Relaxed structures: Hf2Pd9Sn

In Hf2Pd9Sn, one Hf atom in 4 was replaced by Zr or Ta. All runs used one cell of 24 atoms, in which the atoms and the lattice relaxed.

Hf2Pd9Sn (P4/mmm), relaxed in HSE06:
{"group": "P4/mmm", "cell": {"a": 3.985, "c": 11.971}, "sites": [["Hf", "2g", 0, 0, 0.333], ["Pd", "1c", 0.5, 0.5, 0], ["Pd", "2e", 0, 0.5, 0.5], ["Pd", "2h", 0.5, 0.5, 0.3344], ["Pd", "4i", 0, 0.5, 0.1705], ["Sn", "1a", 0, 0, 0]]}

Zr substituting for Hf in Hf2Pd9Sn (P4/mmm), 1 in 4, relaxed in r2SCAN:
{"group": "I4mm", "cell": {"a": 5.642, "c": 23.958}, "sites": [["Hf", "2a", 0, 0, 0.3333], ["Hf", "2a", 0, 0, 0.6668], ["Hf", "2a", 0, 0, 0.8335], ["Pd", "4b", 0, 0.5, 0.1673], ["Pd", "4b", 0, 0.5, 0.3329], ["Pd", "4b", 0, 0.5, 0.4998], ["Pd", "8c", 0.2494, 0.2494, 0.5851], ["Pd", "8c", 0.2496, 0.2496, 0.7503], ["Pd", "8c", 0.25, 0.25, 0.9147], ["Sn", "2a", 0, 0, 0.0001], ["Sn", "2a", 0, 0, 0.4997], ["Zr", "2a", 0, 0, 0.1665]]}

Zr substituting for Hf in Hf2Pd9Sn (P4/mmm), 1 in 4, relaxed in PBEsol:
{"group": "I4mm", "cell": {"a": 5.604, "c": 23.797}, "sites": [["Hf", "2a", 0, 0, 0.3332], ["Hf", "2a", 0, 0, 0.6668], ["Hf", "2a", 0, 0, 0.8334], ["Pd", "4b", 0, 0.5, 0.1672], ["Pd", "4b", 0, 0.5, 0.333], ["Pd", "4b", 0, 0.5, 0.4999], ["Pd", "8c", 0.2496, 0.2496, 0.585], ["Pd", "8c", 0.2497, 0.2497, 0.7502], ["Pd", "8c", 0.25, 0.25, 0.9148], ["Sn", "2a", 0, 0, 0.0001], ["Sn", "2a", 0, 0, 0.4998], ["Zr", "2a", 0, 0, 0.1666]]}

Zr substituting for Hf in Hf2Pd9Sn (P4/mmm), 1 in 4, relaxed in HSE06:
{"group": "I4mm", "cell": {"a": 5.638, "c": 23.948}, "sites": [["Hf", "2a", 0, 0, 0.3335], ["Hf", "2a", 0, 0, 0.6665], ["Hf", "2a", 0, 0, 0.8337], ["Pd", "4b", 0, 0.5, 0.1672], ["Pd", "4b", 0, 0.5, 0.3329], ["Pd", "4b", 0, 0.5, 0.4999], ["Pd", "8c", 0.2497, 0.2497, 0.5851], ["Pd", "8c", 0.2498, 0.2498, 0.7502], ["Pd", "8c", 0.25, 0.25, 0.9147], ["Sn", "2a", 0, 0, 0.0001], ["Sn", "2a", 0, 0, 0.4998], ["Zr", "2a", 0, 0, 0.1663]]}

Ta substituting for Hf in Hf2Pd9Sn (P4/mmm), 1 in 4, relaxed in r2SCAN:
{"group": "I4mm", "cell": {"a": 5.625, "c": 23.916}, "sites": [["Hf", "2a", 0, 0, 0.3336], ["Hf", "2a", 0, 0, 0.6667], ["Hf", "2a", 0, 0, 0.8337], ["Pd", "4b", 0, 0.5, 0.0008], ["Pd", "4b", 0, 0.5, 0.1675], ["Pd", "4b", 0, 0.5, 0.3317], ["Pd", "8c", 0.2474, 0.2474, 0.087], ["Pd", "8c", 0.2479, 0.2479, 0.2486], ["Pd", "8c", 0.2498, 0.2498, 0.4143], ["Sn", "2a", 0, 0, 0.5003], ["Sn", "2a", 0, 0, 0.9992], ["Ta", "2a", 0, 0, 0.1664]]}

Ta substituting for Hf in Hf2Pd9Sn (P4/mmm), 1 in 4, relaxed in PBEsol:
{"group": "I4mm", "cell": {"a": 5.589, "c": 23.758}, "sites": [["Hf", "2a", 0, 0, 0.3336], ["Hf", "2a", 0, 0, 0.6667], ["Hf", "2a", 0, 0, 0.8337], ["Pd", "4b", 0, 0.5, 0.0008], ["Pd", "4b", 0, 0.5, 0.1674], ["Pd", "4b", 0, 0.5, 0.3319], ["Pd", "8c", 0.2475, 0.2475, 0.0867], ["Pd", "8c", 0.248, 0.248, 0.2487], ["Pd", "8c", 0.2499, 0.2499, 0.4145], ["Sn", "2a", 0, 0, 0.5003], ["Sn", "2a", 0, 0, 0.9993], ["Ta", "2a", 0, 0, 0.1665]]}

Ta substituting for Hf in Hf2Pd9Sn (P4/mmm), 1 in 4, relaxed in HSE06:
{"group": "I4mm", "cell": {"a": 5.622, "c": 23.898}, "sites": [["Hf", "2a", 0, 0, 0.3338], ["Hf", "2a", 0, 0, 0.6666], ["Hf", "2a", 0, 0, 0.834], ["Pd", "4b", 0, 0.5, 0.0009], ["Pd", "4b", 0, 0.5, 0.1675], ["Pd", "4b", 0, 0.5, 0.3316], ["Pd", "8c", 0.2472, 0.2472, 0.0871], ["Pd", "8c", 0.2477, 0.2477, 0.2485], ["Pd", "8c", 0.2498, 0.2498, 0.4144], ["Sn", "2a", 0, 0, 0.5003], ["Sn", "2a", 0, 0, 0.9993], ["Ta", "2a", 0, 0, 0.1662]]}
